Relaxed structures: Sr2SnO4

In Sr2SnO4, a fraction x of the Sr atoms was replaced by Ca. Every composition used one cell of 14 atoms with 4 of these sites, and the atoms and the lattice relaxed.

Sr3CaSn2O8 (Amm2), unstable to distortion according to a learned potential, relaxed in PBEsol (VASP):
{"group": "Amm2", "cell": {"a": 5.73, "b": 5.73, "c": 12.399}, "sites": [["Ca", "2a", 0, 0, 0.3537], ["O", "2a", 0, 0, 0.1703], ["O", "2a", 0, 0, 0.8353], ["O", "2b", 0.5, 0, 0.3347], ["O", "2b", 0.5, 0, 0.6644], ["O", "8f", 0.2472, 0.248, 0.4987], ["Sn", "2a", 0, 0, 0.0009], ["Sn", "2b", 0.5, 0, 0.4993], ["Sr", "2a", 0, 0, 0.6462], ["Sr", "2b", 0.5, 0, 0.1466], ["Sr", "2b", 0.5, 0, 0.8539]]}

Sr3CaSn2O8 (Amm2), unstable to distortion according to a learned potential, relaxed in r2SCAN (VASP):
{"group": "Amm2", "cell": {"a": 5.727, "b": 5.727, "c": 12.5}, "sites": [["Ca", "2a", 0, 0, 0.6459], ["O", "2a", 0, 0, 0.1636], ["O", "2a", 0, 0, 0.831], ["O", "2b", 0.5, 0, 0.3368], ["O", "2b", 0.5, 0, 0.6643], ["O", "8f", 0.2473, 0.248, 0.5014], ["Sn", "2a", 0, 0, 0.9992], ["Sn", "2b", 0.5, 0, 0.5008], ["Sr", "2a", 0, 0, 0.3533], ["Sr", "2b", 0.5, 0, 0.1466], ["Sr", "2b", 0.5, 0, 0.853]]}

SrCaSnO4 (Cmcm), unstable to distortion according to a learned potential, relaxed in PBEsol (VASP):
{"group": "Cmcm", "cell": {"a": 5.713, "b": 12.243, "c": 5.713}, "sites": [["Ca", "4c", 0, 0.1024, 0.25], ["O", "4c", 0, 0.0788, 0.75], ["O", "4c", 0, 0.4147, 0.75], ["O", "8d", 0.25, 0.25, 0], ["Sn", "4c", 0, 0.2482, 0.75], ["Sr", "4c", 0, 0.3961, 0.25]]}

SrCaSnO4 (Cmcm), unstable to distortion according to a learned potential, relaxed in r2SCAN (VASP):
{"group": "Cmcm", "cell": {"a": 5.707, "b": 12.345, "c": 5.707}, "sites": [["Ca", "4c", 0, 0.1026, 0.25], ["O", "4c", 0, 0.0801, 0.75], ["O", "4c", 0, 0.4136, 0.75], ["O", "8d", 0.25, 0.25, 0], ["Sn", "4c", 0, 0.2483, 0.75], ["Sr", "4c", 0, 0.3968, 0.25]]}

SrCa3Sn2O8 (Amm2), unstable to distortion according to a learned potential, relaxed in PBEsol (VASP):
{"group": "Amm2", "cell": {"a": 5.696, "b": 5.696, "c": 12.071}, "sites": [["Ca", "2a", 0, 0, 0.3538], ["Ca", "2a", 0, 0, 0.6474], ["Ca", "2b", 0.5, 0, 0.8526], ["O", "2a", 0, 0, 0.1708], ["O", "2a", 0, 0, 0.8285], ["O", "2b", 0.5, 0, 0.3344], ["O", "2b", 0.5, 0, 0.6714], ["O", "8f", 0.2468, 0.2475, 0.4986], ["Sn", "2a", 0, 0, 0.9993], ["Sn", "2b", 0.5, 0, 0.5013], ["Sr", "2b", 0.5, 0, 0.1463]]}

SrCa3Sn2O8 (Amm2), unstable to distortion according to a learned potential, relaxed in r2SCAN (VASP):
{"group": "Amm2", "cell": {"a": 5.688, "b": 5.688, "c": 12.174}, "sites": [["Ca", "2a", 0, 0, 0.3525], ["Ca", "2a", 0, 0, 0.6463], ["Ca", "2b", 0.5, 0, 0.1474], ["O", "2a", 0, 0, 0.1703], ["O", "2a", 0, 0, 0.8306], ["O", "2b", 0.5, 0, 0.33], ["O", "2b", 0.5, 0, 0.6646], ["O", "8f", 0.247, 0.2477, 0.5014], ["Sn", "2a", 0, 0, 0.0007], ["Sn", "2b", 0.5, 0, 0.4989], ["Sr", "2b", 0.5, 0, 0.853]]}
